Relaxed structures: KMgF3

The amount of Bi in KMgF3 was varied, by putting it in place of one Mg atom in cells of 40 and 20 atoms. In each cell the atoms and the lattice relaxed.

Bi substituting for Mg in KMgF3 (Pm-3m), 12.5% Bi, spin-polarized, relaxed in PBEsol (Quantum ESPRESSO):
{"group": "Pm-3m", "cell": {"a": 8.224}, "sites": [["Bi", "1a", 0, 0, 0], ["F", "6e", 0, 0, 0.2761], ["F", "6f", 0.2524, 0.5, 0.5], ["F", "12h", 0, 0.2539, 0.5], ["K", "8g", 0.2578, 0.2578, 0.2578], ["Mg", "1b", 0.5, 0.5, 0.5], ["Mg", "3c", 0, 0.5, 0.5], ["Mg", "3d", 0, 0, 0.5]]}

Bi substituting for Mg in KMgF3 (Pm-3m), 12.5% Bi, spin-polarized, relaxed in PBE (SIESTA):
{"group": "Pm-3m", "cell": {"a": 8.361}, "sites": [["Bi", "1a", 0, 0, 0], ["F", "6e", 0, 0, 0.2763], ["F", "6f", 0.2525, 0.5, 0.5], ["F", "12h", 0, 0.2539, 0.5], ["K", "8g", 0.257, 0.257, 0.257], ["Mg", "1b", 0.5, 0.5, 0.5], ["Mg", "3c", 0, 0.5, 0.5], ["Mg", "3d", 0, 0, 0.5]]}

Bi substituting for Mg in KMgF3 (Pm-3m), 25% Bi, spin-polarized, relaxed in PBEsol (Quantum ESPRESSO):
20
Lattice="4.3579 4.1699 4.1699 -4.1701 4.1711 -4.359 -3.9822 3.9821 3.9821" pbc="T T T"
F -4.023 6.179 -0.456
Mg -4.089 4.102 -0.182
Mg -3.986 8.25 -0.248
F -2.015 3.894 -0.145
Mg 0.062 4.165 -0.08
F -0.378 6.045 -0.046
F -5.866 8.279 0.194
F -4.121 4.549 1.697
K -1.65 10.172 1.655
F -3.714 8.187 1.829
F -0.072 4.171 2.035
K -1.892 6.226 1.978
K 2.108 2.151 2.085
K 2.187 6.241 2.065
F 0.223 7.943 2.084
Bi -3.668 12.188 3.666
F 2.088 4.124 3.78
F -3.588 6.244 3.95
F -1.845 8.404 3.993
F 0.178 6.195 4.244

Bi substituting for Mg in KMgF3 (Pm-3m), 25% Bi, spin-polarized, relaxed in r2SCAN (VASP):
20
Lattice="4.3427 4.1621 4.1636 -4.164 4.1617 -4.342 -3.9838 3.9833 3.9834" pbc="T T T"
F -4.041 6.179 -0.401
Mg -4.091 4.1 -0.179
Mg -3.983 8.242 -0.229
F -2.026 3.929 -0.117
Mg 0.053 4.152 -0.07
F -0.348 6.021 0.002
F -5.852 8.317 0.176
K -1.63 10.12 1.631
F -4.167 4.497 1.691
F -3.76 8.194 1.85
F -0.045 4.145 2.04
K -1.909 6.227 1.98
K 2.088 2.157 2.09
K 2.182 6.241 2.079
F 0.237 7.984 2.089
Bi -3.641 12.137 3.646
F 2.078 4.097 3.839
F -3.651 6.239 3.927
F -1.858 8.362 3.977
F 0.189 6.19 4.209

Bi substituting for Mg in KMgF3 (Pm-3m), 25% Bi, spin-polarized, relaxed in PBE (SIESTA):
20
Lattice="4.426 4.2348 4.2365 -4.2367 4.2349 -4.4259 -4.0455 4.0455 4.0452" pbc="T T T"
F -4.082 6.27 -0.497
Mg -4.148 4.162 -0.185
Mg -4.051 8.375 -0.248
F -2.045 3.917 -0.149
Mg 0.063 4.231 -0.086
F -0.43 6.138 -0.086
F -5.956 8.377 0.248
F -4.155 4.653 1.722
K -1.68 10.326 1.681
F -3.736 8.307 1.857
K -1.92 6.321 2.008
K 2.139 2.199 2.109
F -0.101 4.256 2.074
K 2.226 6.335 2.101
F 0.197 8.036 2.118
Bi -3.72 12.374 3.725
F 2.121 4.219 3.821
F -3.622 6.341 4.038
F -1.882 8.564 4.076
F 0.162 6.297 4.342
